Relaxed structures: HfZrTi2N2

In HfZrTi2N2, every Zr atom was replaced by Nb, Ru or Ta. Each began in the structure of HfZrTi2N2, and the atoms and the lattice relaxed within its symmetry.

HfZrTi2N2 (Pm), relaxed in r2SCAN (our DFT code):
{"group": "Pm", "cell": {"a": 5.136, "b": 3.153, "c": 5.196, "beta": 90.59}, "sites": [["Hf", "1b", 0.7853, 0.5, 0.8052], ["N", "1a", 0.0012, 0, 0.0239], ["N", "1b", 0.5081, 0.5, 0.4752], ["Ti", "1a", 0.7095, 0, 0.3069], ["Ti", "1b", 0.2113, 0.5, 0.1933], ["Zr", "1a", 0.2846, 0, 0.6955]]}

HfZrTi2N2 (Pm), relaxed in PBEsol (our DFT code):
{"group": "Pm", "cell": {"a": 5.109, "b": 3.131, "c": 5.15, "beta": 90.49}, "sites": [["Hf", "1b", 0.7865, 0.5, 0.8047], ["N", "1a", 0.002, 0, 0.0231], ["N", "1b", 0.5076, 0.5, 0.4762], ["Ti", "1a", 0.7082, 0, 0.3041], ["Ti", "1b", 0.2095, 0.5, 0.1962], ["Zr", "1a", 0.2862, 0, 0.6958]]}

HfZrTi2N2 (Pm), relaxed in TM (VASP):
{"group": "Pm", "cell": {"a": 5.131, "b": 3.149, "c": 5.185, "beta": 90.64}, "sites": [["Hf", "1b", 0.7847, 0.5, 0.8062], ["N", "1a", 0.0006, 0, 0.0212], ["N", "1b", 0.5081, 0.5, 0.4779], ["Ti", "1a", 0.7106, 0, 0.3058], ["Ti", "1b", 0.212, 0.5, 0.1943], ["Zr", "1a", 0.284, 0, 0.6946]]}

HfZrTi2N2 (Pm), relaxed in r2SCAN+SOC (our DFT code):
{"group": "Pm", "cell": {"a": 5.129, "b": 3.152, "c": 5.201, "beta": 90.61}, "sites": [["Hf", "1b", 0.7841, 0.5, 0.8065], ["N", "1a", 0.0011, 0, 0.0238], ["N", "1b", 0.5083, 0.5, 0.4753], ["Ti", "1a", 0.7106, 0, 0.3081], ["Ti", "1b", 0.2125, 0.5, 0.192], ["Zr", "1a", 0.2833, 0, 0.6943]]}

HfZrTi2N2 (Pm), relaxed in HSE06 (our DFT code):
{"group": "Pm", "cell": {"a": 5.091, "b": 3.134, "c": 5.214, "beta": 90.38}, "sites": [["Hf", "1b", 0.7785, 0.5, 0.8123], ["N", "1a", 0.0038, 0, 0.0254], ["N", "1b", 0.5084, 0.5, 0.474], ["Ti", "1a", 0.7144, 0, 0.3152], ["Ti", "1b", 0.2164, 0.5, 0.1853], ["Zr", "1a", 0.2785, 0, 0.6879]]}

HfNbTi2N2 (Pm), relaxed in PBEsol (our DFT code):
{"group": "Pm", "cell": {"a": 4.945, "b": 3.067, "c": 5.174, "beta": 91.16}, "sites": [["Hf", "1b", 0.2337, 0.5, 0.8207], ["N", "1a", 0.994, 0, 0.0174], ["N", "1b", 0.4997, 0.5, 0.481], ["Nb", "1a", 0.7317, 0, 0.6772], ["Ti", "1a", 0.2705, 0, 0.325], ["Ti", "1b", 0.7705, 0.5, 0.1787]]}

HfNbTi2N2 (Pm), relaxed in r2SCAN+SOC (our DFT code):
{"group": "Pm", "cell": {"a": 4.952, "b": 3.081, "c": 5.238, "beta": 90.91}, "sites": [["Hf", "1b", 0.2365, 0.5, 0.8233], ["N", "1a", 0.995, 0, 0.0175], ["N", "1b", 0.4987, 0.5, 0.4802], ["Nb", "1a", 0.7354, 0, 0.6749], ["Ti", "1a", 0.2672, 0, 0.3284], ["Ti", "1b", 0.7672, 0.5, 0.1756]]}

HfNbTi2N2 (Pm), relaxed in HSE06 (our DFT code):
{"group": "Pm", "cell": {"a": 4.937, "b": 3.068, "c": 5.22, "beta": 91.34}, "sites": [["Hf", "1b", 0.2358, 0.5, 0.8225], ["N", "1a", 0.9936, 0, 0.019], ["N", "1b", 0.4994, 0.5, 0.4782], ["Nb", "1a", 0.7341, 0, 0.6746], ["Ti", "1a", 0.2684, 0, 0.3293], ["Ti", "1b", 0.7688, 0.5, 0.1764]]}

HfRuTi2N2 (Pm), relaxed in PBEsol (our DFT code):
{"group": "Pm", "cell": {"a": 4.705, "b": 3.004, "c": 5.236, "beta": 91.76}, "sites": [["Hf", "1b", 0.2515, 0.5, 0.8322], ["N", "1a", 0.9861, 0, 0.0142], ["N", "1b", 0.4933, 0.5, 0.4769], ["Ru", "1a", 0.7519, 0, 0.6617], ["Ti", "1a", 0.2589, 0, 0.3433], ["Ti", "1b", 0.7583, 0.5, 0.1717]]}

HfRuTi2N2 (Pm), relaxed in r2SCAN+SOC (our DFT code):
{"group": "Pm", "cell": {"a": 4.718, "b": 3.026, "c": 5.294, "beta": 91.32}, "sites": [["Hf", "1b", 0.251, 0.5, 0.8316], ["N", "1a", 0.9882, 0, 0.017], ["N", "1b", 0.4889, 0.5, 0.4749], ["Ru", "1a", 0.7549, 0, 0.6603], ["Ti", "1a", 0.2592, 0, 0.3443], ["Ti", "1b", 0.7578, 0.5, 0.1719]]}

HfRuTi2N2 (Pm), relaxed in HSE06 (our DFT code):
{"group": "Pm", "cell": {"a": 4.695, "b": 3.01, "c": 5.291, "beta": 91.5}, "sites": [["Hf", "1b", 0.2499, 0.5, 0.8321], ["N", "1a", 0.9851, 0, 0.0186], ["N", "1b", 0.4885, 0.5, 0.4752], ["Ru", "1a", 0.755, 0, 0.6577], ["Ti", "1a", 0.2621, 0, 0.3435], ["Ti", "1b", 0.7593, 0.5, 0.173]]}

HfTaTi2N2 (Pm), relaxed in PBEsol (our DFT code):
{"group": "Pm", "cell": {"a": 4.919, "b": 3.055, "c": 5.201, "beta": 91.43}, "sites": [["Hf", "1b", 0.2388, 0.5, 0.8261], ["N", "1a", 0.9929, 0, 0.0152], ["N", "1b", 0.5018, 0.5, 0.4823], ["Ta", "1a", 0.7366, 0, 0.6729], ["Ti", "1a", 0.2636, 0, 0.3303], ["Ti", "1b", 0.7663, 0.5, 0.1733]]}

HfTaTi2N2 (Pm), relaxed in TM (VASP):
{"group": "Pm", "cell": {"a": 4.924, "b": 3.063, "c": 5.253, "beta": 91.2}, "sites": [["Hf", "1b", 0.2418, 0.5, 0.8286], ["N", "1a", 0.9941, 0, 0.0132], ["N", "1b", 0.5012, 0.5, 0.4839], ["Ta", "1a", 0.7405, 0, 0.6702], ["Ti", "1a", 0.2598, 0, 0.3327], ["Ti", "1b", 0.7627, 0.5, 0.1712]]}

HfTaTi2N2 (Pm), relaxed in r2SCAN+SOC (our DFT code):
{"group": "Pm", "cell": {"a": 4.925, "b": 3.066, "c": 5.262, "beta": 91.3}, "sites": [["Hf", "1b", 0.2411, 0.5, 0.8284], ["N", "1a", 0.9932, 0, 0.0145], ["N", "1b", 0.5018, 0.5, 0.4825], ["Ta", "1a", 0.7396, 0, 0.6707], ["Ti", "1a", 0.2607, 0, 0.3332], ["Ti", "1b", 0.7636, 0.5, 0.1707]]}

HfTaTi2N2 (Pm), relaxed in HSE06 (our DFT code):
{"group": "Pm", "cell": {"a": 4.917, "b": 3.056, "c": 5.249, "beta": 91.66}, "sites": [["Hf", "1b", 0.2405, 0.5, 0.8278], ["N", "1a", 0.9928, 0, 0.0165], ["N", "1b", 0.5014, 0.5, 0.4795], ["Ta", "1a", 0.7385, 0, 0.6707], ["Ti", "1a", 0.2617, 0, 0.334], ["Ti", "1b", 0.7652, 0.5, 0.1716]]}

HfNbTi2N2 (Pm), held on the lattice of HfZrTi2N2, relaxed in r2SCAN (our DFT code):
{"group": "Pm", "cell": {"a": 5.142, "b": 3.154, "c": 5.19, "beta": 90.58}, "sites": [["Hf", "1b", 0.7843, 0.5, 0.8041], ["N", "1a", 0.0046, 0, 0.019], ["N", "1b", 0.5002, 0.5, 0.4797], ["Nb", "1a", 0.2835, 0, 0.6952], ["Ti", "1a", 0.7125, 0, 0.3095], ["Ti", "1b", 0.215, 0.5, 0.1925]]}

HfNbTi2N2 (Pm), held on the lattice of HfZrTi2N2, relaxed in PBEsol (our DFT code):
{"group": "Pm", "cell": {"a": 5.115, "b": 3.132, "c": 5.144, "beta": 90.49}, "sites": [["Hf", "1b", 0.7864, 0.5, 0.803], ["N", "1a", 0.0057, 0, 0.0184], ["N", "1b", 0.4991, 0.5, 0.4815], ["Nb", "1a", 0.2863, 0, 0.6962], ["Ti", "1a", 0.7098, 0, 0.3063], ["Ti", "1b", 0.2127, 0.5, 0.1946]]}

HfNbTi2N2 (Pm), held on the lattice of HfZrTi2N2, relaxed in r2SCAN+SOC (our DFT code):
{"group": "Pm", "cell": {"a": 5.126, "b": 3.152, "c": 5.203, "beta": 90.61}, "sites": [["Hf", "1b", 0.7811, 0.5, 0.8076], ["N", "1a", 0.0046, 0, 0.0186], ["N", "1b", 0.5004, 0.5, 0.4799], ["Nb", "1a", 0.2803, 0, 0.6916], ["Ti", "1a", 0.7156, 0, 0.313], ["Ti", "1b", 0.218, 0.5, 0.1893]]}

HfNbTi2N2 (Pm), held on the lattice of HfZrTi2N2, relaxed in HSE06 (our DFT code):
{"group": "Pm", "cell": {"a": 5.089, "b": 3.134, "c": 5.215, "beta": 90.39}, "sites": [["Hf", "1b", 0.7763, 0.5, 0.8143], ["N", "1a", 0.0061, 0, 0.0199], ["N", "1b", 0.5, 0.5, 0.4784], ["Nb", "1a", 0.2757, 0, 0.6842], ["Ti", "1a", 0.7193, 0, 0.3203], ["Ti", "1b", 0.2227, 0.5, 0.183]]}
